Relaxed structures: Sr2MgAg3Bi4

In Sr2MgAg3Bi4, one Sr atom in 6 was replaced by Na, Ca or Hf. All runs used one cell of 30 atoms, in which the atoms and the lattice relaxed.

Sr2MgAg3Bi4 (C222), relaxed in PBEsol:
{"group": "C222", "cell": {"a": 6.76, "b": 6.789, "c": 12.221}, "sites": [["Ag", "2b", 0, 0.5, 0], ["Ag", "4k", 0.25, 0.25, 0.363], ["Bi", "2c", 0, 0.5, 0.5], ["Bi", "2d", 0, 0, 0.5], ["Bi", "4k", 0.25, 0.25, 0.1386], ["Mg", "2a", 0, 0, 0], ["Sr", "4k", 0.25, 0.25, 0.7414]]}

Sr2MgAg3Bi4 (started in C222), relaxed in r2SCAN:
{"group": "P-4m2", "cell": {"a": 4.851, "c": 12.304}, "sites": [["Ag", "1b", 0.5, 0.5, 0], ["Ag", "2g", 0, 0.5, 0.3632], ["Bi", "1c", 0.5, 0.5, 0.5], ["Bi", "1d", 0, 0, 0.5], ["Bi", "2g", 0, 0.5, 0.1379], ["Mg", "1a", 0, 0, 0], ["Sr", "2g", 0, 0.5, 0.7389]]}

Sr2MgAg3Bi4 (C222), relaxed in HSE06:
{"group": "C222", "cell": {"a": 6.854, "b": 6.858, "c": 12.353}, "sites": [["Ag", "2b", 0, 0.5, 0], ["Ag", "4k", 0.25, 0.25, 0.6376], ["Bi", "2c", 0, 0.5, 0.5], ["Bi", "2d", 0, 0, 0.5], ["Bi", "4k", 0.25, 0.25, 0.8622], ["Mg", "2a", 0, 0, 0], ["Sr", "4k", 0.25, 0.25, 0.2602]]}

Sr2MgAg3Bi4 (C222), relaxed in HISS:
{"group": "C222", "cell": {"a": 6.853, "b": 6.858, "c": 12.316}, "sites": [["Ag", "2b", 0, 0.5, 0], ["Ag", "4k", 0.25, 0.25, 0.6374], ["Bi", "2c", 0, 0.5, 0.5], ["Bi", "2d", 0, 0, 0.5], ["Bi", "4k", 0.25, 0.25, 0.8623], ["Mg", "2a", 0, 0, 0], ["Sr", "4k", 0.25, 0.25, 0.2614]]}

Na substituting for Sr in Sr2MgAg3Bi4 (C222), 1 in 6, relaxed in PBEsol:
30
Lattice="4.7382 4.7265 0 -4.7916 9.5068 0 0 0 12.363" pbc="T T T"
Mg 0.001 0.05 0.037
Mg -0.019 4.694 0.037
Ag -2.405 7.126 0.041
Mg -0.036 9.489 0.003
Bi 2.36 4.736 1.706
Bi -2.398 9.508 1.72
Bi 2.326 9.47 1.72
Na -0.009 2.372 3.148
Sr -0.014 7.093 3.116
Sr -0.057 11.885 3.116
Ag 2.36 4.736 4.45
Ag -2.393 9.484 4.464
Ag 2.322 9.494 4.464
Bi -0.02 4.746 6.168
Bi -2.405 7.126 6.201
Bi 2.345 7.106 6.175
Bi -4.79 9.505 6.168
Bi -0.036 9.489 6.206
Bi -2.416 11.872 6.175
Ag -0.009 2.372 7.878
Ag -0.006 7.088 7.906
Ag -0.065 11.89 7.906
Sr 2.36 4.736 9.215
Sr -2.411 9.508 9.223
Sr 2.34 9.47 9.223
Bi -0.009 2.372 10.615
Bi -0.04 7.096 10.653
Bi -0.031 11.882 10.653
Ag 2.366 2.373 12.347
Ag 2.354 7.098 12.347

Na substituting for Sr in Sr2MgAg3Bi4 (C222), 1 in 6, relaxed in r2SCAN:
30
Lattice="4.7896 4.7819 0 -4.8581 9.6327 0 0 0 12.4386" pbc="T T T"
Mg 0 0.055 0.041
Mg -0.023 4.75 0.041
Ag -2.44 7.219 0.033
Mg -0.046 9.61 0.002
Bi 2.383 4.793 1.708
Bi -2.433 9.623 1.721
Bi 2.341 9.596 1.721
Na -0.011 2.402 3.173
Sr -0.013 7.181 3.156
Sr -0.079 12.039 3.156
Ag 2.383 4.793 4.478
Ag -2.437 9.61 4.492
Ag 2.345 9.61 4.492
Bi -0.023 4.808 6.208
Bi -2.44 7.219 6.238
Bi 2.366 7.194 6.212
Bi -0.046 9.61 6.243
Bi -2.457 12.026 6.212
Bi -0.068 14.411 6.208
Ag -0.011 2.402 7.922
Ag -0.012 7.179 7.953
Ag -0.079 12.04 7.953
Sr 2.383 4.793 9.251
Sr -2.451 9.627 9.258
Sr 2.36 9.593 9.258
Bi -0.011 2.402 10.687
Bi -0.04 7.187 10.727
Bi -0.052 12.033 10.727
Ag 2.382 2.398 12.434
Ag 2.384 7.188 12.434

Na substituting for Sr in Sr2MgAg3Bi4 (C222), 1 in 6, relaxed in HSE06:
30
Lattice="4.7808 4.7751 0 -4.8569 9.6268 0 0 0 12.4975" pbc="T T T"
Mg 0 0.052 0.04
Ag 2.374 2.39 0.006
Mg -0.025 4.748 0.04
Ag -2.441 7.214 0.016
Ag 2.382 7.186 0.006
Mg -0.051 9.601 0.001
Bi 2.378 4.788 1.713
Bi -2.434 9.609 1.726
Bi 2.333 9.594 1.726
Na -0.013 2.4 3.177
Sr -0.016 7.178 3.152
Sr -0.085 12.025 3.152
Ag 2.378 4.788 4.486
Ag -2.449 9.612 4.501
Ag 2.348 9.59 4.501
Bi -0.023 4.807 6.244
Bi 2.357 7.185 6.246
Bi -2.459 12.018 6.246
Bi -0.078 14.396 6.244
Bi -2.441 7.214 6.261
Bi -0.051 9.601 6.266
Ag -0.013 2.4 7.973
Ag -0.021 7.18 8.002
Ag -0.08 12.023 8.002
Sr 2.378 4.788 9.312
Sr -2.454 9.617 9.315
Sr 2.352 9.586 9.315
Bi -0.013 2.4 10.741
Bi -0.037 7.181 10.778
Bi -0.064 12.021 10.778

Na substituting for Sr in Sr2MgAg3Bi4 (C222), 1 in 6, relaxed in HISS:
30
Lattice="4.779 4.7755 0 -4.8499 9.6225 0 0 0 12.465" pbc="T T T"
Mg 0.002 0.054 0.042
Ag 2.37 2.385 0.014
Mg -0.026 4.745 0.042
Ag -2.437 7.211 0.007
Ag 2.385 7.19 0.014
Mg -0.047 9.599 -0.001
Bi 2.378 4.787 1.706
Bi -2.425 9.598 1.721
Bi 2.33 9.599 1.721
Na -0.012 2.4 3.166
Sr -0.009 7.175 3.151
Sr -0.086 12.023 3.151
Ag -2.425 4.812 4.491
Ag 2.378 4.787 4.475
Ag -2.448 9.61 4.491
Bi -0.02 4.807 6.231
Bi -2.437 7.211 6.245
Bi 2.358 7.183 6.23
Bi -0.047 9.599 6.249
Bi -2.453 12.014 6.23
Bi -0.074 14.39 6.231
Ag -0.012 2.4 7.951
Ag -0.019 7.181 7.98
Ag -0.076 12.017 7.98
Sr -2.424 4.81 9.282
Sr 2.378 4.787 9.283
Sr -2.45 9.611 9.282
Bi -0.012 2.4 10.715
Bi -0.03 7.179 10.751
Bi -0.064 12.019 10.751

Ca substituting for Sr in Sr2MgAg3Bi4 (C222), 1 in 6, relaxed in PBEsol:
30
Lattice="4.7888 4.7777 0 -4.7729 9.5396 0 0 0 12.2337" pbc="T T T"
Mg 0.023 4.754 0.011
Mg 4.771 4.797 0.011
Mg 0.011 9.545 0.003
Ag -2.384 7.156 0.062
Bi 2.397 4.775 1.715
Bi 2.421 9.497 1.689
Bi -2.4 9.593 1.689
Sr -0.003 7.151 3.147
Sr 0.025 11.939 3.147
Ca 0.003 2.386 3.278
Ag -2.366 4.739 4.423
Ag 2.397 4.775 4.442
Ag -2.402 9.573 4.423
Bi 0.001 0.001 6.112
Bi 2.399 2.393 6.122
Bi 0.004 4.771 6.112
Bi -2.384 7.156 6.084
Bi 2.395 7.157 6.122
Bi 0.011 9.545 6.09
Ag 0.003 2.386 7.791
Ag -0.015 7.172 7.792
Ag 0.036 11.917 7.792
Sr 2.397 4.775 9.075
Sr 2.398 9.535 9.074
Sr -2.377 9.555 9.074
Bi 0.003 2.386 10.527
Bi -0.02 7.15 10.537
Bi 0.042 11.94 10.537
Ag 2.408 2.426 12.196
Ag 2.386 7.124 12.196

Ca substituting for Sr in Sr2MgAg3Bi4 (C222), 1 in 6, relaxed in r2SCAN:
30
Lattice="4.8434 4.8347 0 -4.8365 9.6626 0 0 0 12.3143" pbc="T T T"
Mg 0.016 4.808 0.014
Mg 4.83 4.859 0.014
Mg 0.005 9.665 0
Ag -2.417 7.248 0.059
Bi 2.423 4.834 1.714
Bi 2.441 9.621 1.692
Bi -2.432 9.709 1.692
Sr -0.004 7.241 3.192
Sr 0.013 12.089 3.192
Ca 0.001 2.416 3.366
Ag -2.394 4.8 4.452
Ag 2.423 4.834 4.468
Ag -2.44 9.695 4.452
Bi -2.417 7.248 6.122
Bi 0.005 9.665 6.127
Bi 0 0 6.151
Bi 2.426 2.422 6.159
Bi 0.003 4.833 6.151
Bi 2.419 7.245 6.159
Ag 0.001 2.416 7.838
Ag -0.022 7.267 7.842
Ag 0.031 12.062 7.842
Sr 2.423 4.834 9.107
Sr -2.414 9.674 9.106
Sr 2.423 9.656 9.106
Bi 0.001 2.416 10.6
Bi -0.02 7.239 10.615
Bi 0.029 12.091 10.615
Ag 2.431 2.451 12.278
Ag 2.415 7.216 12.278

Ca substituting for Sr in Sr2MgAg3Bi4 (C222), 1 in 6, relaxed in HSE06:
30
Lattice="4.8381 4.8314 0 -4.8362 9.6609 0 0 0 12.3644" pbc="T T T"
Mg -0.01 0.022 0.012
Mg 0.01 4.808 0.012
Ag -2.418 7.246 0.032
Mg 0.001 9.662 0
Bi 2.419 4.831 1.717
Bi 2.435 9.63 1.7
Bi -2.433 9.693 1.7
Sr -0.002 7.24 3.197
Sr 0.004 12.083 3.197
Ca 0 2.415 3.345
Ag -2.391 4.797 4.464
Ag 2.419 4.831 4.476
Ag -2.444 9.694 4.464
Bi -2.418 7.246 6.148
Bi 2.423 2.421 6.185
Bi 0.003 4.832 6.179
Bi 4.836 4.83 6.179
Bi 2.415 7.242 6.185
Bi 0.001 9.662 6.152
Ag 0 2.415 7.88
Ag -0.025 7.266 7.883
Ag 0.028 12.057 7.883
Sr 2.419 4.831 9.153
Sr -2.417 9.667 9.155
Sr 2.419 9.656 9.155
Bi 0 2.415 10.646
Bi -0.011 7.238 10.659
Bi 0.014 12.085 10.659
Ag 2.42 2.437 12.344
Ag 2.419 7.225 12.344

Ca substituting for Sr in Sr2MgAg3Bi4 (C222), 1 in 6, relaxed in HISS:
30
Lattice="4.8362 4.831 0 -4.838 9.6639 0 0 0 12.3268" pbc="T T T"
Mg -0.005 0.022 0.011
Mg 0.004 4.81 0.011
Ag -2.419 7.248 0.022
Bi -2.407 4.807 1.694
Bi 2.418 4.831 1.705
Bi -2.431 9.688 1.694
Sr 0 7.241 3.204
Sr -0.002 12.085 3.204
Ca 0 2.416 3.36
Ag -2.393 4.802 4.454
Ag 2.418 4.831 4.461
Ag -2.446 9.693 4.454
Bi -2.419 7.248 6.132
Bi -0.001 9.663 6.135
Bi 2.422 2.42 6.164
Bi 0.002 4.834 6.161
Bi 4.833 4.829 6.161
Bi 2.414 7.242 6.164
Ag 0 2.416 7.853
Ag -0.025 7.268 7.857
Ag 0.023 12.058 7.857
Sr 2.418 4.831 9.11
Sr -2.42 9.668 9.11
Sr 2.418 9.659 9.11
Bi 0 2.416 10.615
Bi -0.009 7.239 10.627
Bi 0.007 12.087 10.627
Ag 2.416 2.429 12.311
Ag 2.42 7.233 12.311
Mg -0.001 9.663 12.325

Hf substituting for Sr in Sr2MgAg3Bi4 (C222), 1 in 6, relaxed in PBEsol:
30
Lattice="4.8734 4.8108 0 -4.7871 9.5333 0 0 0 12.1486" pbc="T T T"
Mg -0.007 0.142 0.043
Mg 0.035 4.64 0.043
Ag -2.379 7.157 0.03
Bi 2.476 9.514 1.613
Bi -2.361 9.612 1.613
Bi 2.451 4.796 1.65
Sr 0.037 7.145 2.983
Sr 0.078 11.981 2.983
Ag -2.289 4.662 4.335
Ag -2.47 9.653 4.335
Hf 0.014 2.391 4.44
Ag 2.451 4.796 4.383
Bi -2.379 7.157 5.888
Bi 0.058 9.563 5.871
Bi 0.04 4.859 6.074
Bi 2.402 7.179 6.097
Bi -2.287 11.946 6.097
Bi 0.075 14.266 6.074
Ag 0.014 2.391 7.619
Ag -0.141 7.357 7.739
Ag 0.256 11.768 7.739
Sr -2.352 9.55 9.029
Sr 2.467 9.575 9.029
Sr 2.451 4.796 9.086
Bi 0.014 2.391 10.338
Bi 0.023 7.108 10.462
Bi 0.092 12.017 10.462
Ag 2.412 2.442 12.039
Ag 2.49 7.15 12.039
Mg 0.058 9.563 12.098

Hf substituting for Sr in Sr2MgAg3Bi4 (C222), 1 in 6, relaxed in r2SCAN:
30
Lattice="4.951 4.9106 0 -4.7963 9.6631 0 0 0 12.2461" pbc="T T T"
Mg 0.009 0.137 0.042
Mg 0.042 4.721 0.042
Bi 2.501 4.884 1.627
Bi -2.326 9.711 1.614
Bi 2.532 9.721 1.614
Sr 0.086 7.267 3.023
Sr 0.12 12.164 3.023
Ag -2.285 4.712 4.365
Ag 2.501 4.884 4.398
Ag -2.46 9.809 4.365
Hf 0.026 2.429 4.567
Bi -2.372 7.261 5.913
Bi 0.103 9.716 5.91
Bi 0.066 4.936 6.122
Bi 2.462 7.297 6.138
Bi -2.256 12.134 6.138
Bi 0.141 14.496 6.122
Ag 0.026 2.429 7.7
Ag -0.15 7.507 7.803
Ag 0.356 11.924 7.803
Sr -2.392 4.833 9.084
Sr 2.501 4.884 9.148
Sr -2.353 9.688 9.084
Bi 0.026 2.429 10.444
Bi 0.086 7.231 10.542
Bi 0.121 12.201 10.542
Ag 2.43 2.465 12.179
Ag -2.372 7.261 12.223
Ag 2.572 7.303 12.179
Mg 0.103 9.716 12.185

Hf substituting for Sr in Sr2MgAg3Bi4 (C222), 1 in 6, relaxed in HSE06:
30
Lattice="4.9565 4.9251 0 -4.7713 9.661 0 0 0 12.2996" pbc="T T T"
Mg 0.007 0.128 0.038
Mg 0.054 4.734 0.038
Bi 2.509 4.894 1.625
Bi -2.307 9.718 1.621
Bi 2.554 9.73 1.621
Sr 0.094 7.281 3.021
Sr 0.153 12.168 3.021
Ag -2.303 4.741 4.38
Ag 2.509 4.894 4.397
Ag -2.407 9.782 4.38
Hf 0.031 2.431 4.585
Bi -2.355 7.262 5.967
Bi 0.123 9.724 5.965
Bi 0.077 4.933 6.133
Bi 2.479 7.306 6.145
Bi -2.232 12.142 6.145
Bi 0.17 14.515 6.133
Ag 0.031 2.431 7.741
Ag -0.091 7.474 7.839
Ag 0.338 11.974 7.839
Sr -2.386 4.836 9.143
Sr -2.324 9.687 9.143
Sr 2.509 4.894 9.206
Bi 0.031 2.431 10.489
Bi 0.097 7.241 10.589
Bi 0.15 12.207 10.589
Ag 2.439 2.473 12.236
Ag 2.58 7.314 12.236
Mg 0.123 9.724 12.243
Ag -2.355 7.262 12.287

Hf substituting for Sr in Sr2MgAg3Bi4 (C222), 1 in 6, relaxed in HISS:
30
Lattice="4.967 4.9393 0 -4.7495 9.6566 0 0 0 12.2675" pbc="T T T"
Mg 0.012 0.129 0.045
Mg 0.06 4.736 0.045
Bi 2.52 4.902 1.611
Bi -2.278 9.706 1.613
Bi 2.568 9.755 1.613
Sr 0.115 7.29 3.024
Sr 0.175 12.171 3.024
Ag -2.293 4.741 4.369
Ag 2.52 4.902 4.383
Ag -2.384 9.781 4.369
Hf 0.036 2.433 4.595
Bi 0.145 9.731 5.948
Bi -2.339 7.261 5.953
Bi 0.088 4.933 6.115
Bi 2.497 7.315 6.125
Bi -2.208 12.146 6.125
Bi 0.202 14.528 6.115
Ag 0.036 2.433 7.728
Ag -0.071 7.479 7.81
Ag 0.361 11.982 7.81
Sr -2.37 4.839 9.11
Sr -2.307 9.683 9.11
Sr 2.52 4.902 9.184
Bi 0.036 2.433 10.471
Bi 0.117 7.247 10.556
Bi 0.173 12.214 10.556
Ag 2.446 2.472 12.215
Ag -2.339 7.261 12.235
Ag 2.594 7.333 12.215
Mg 0.145 9.731 12.206
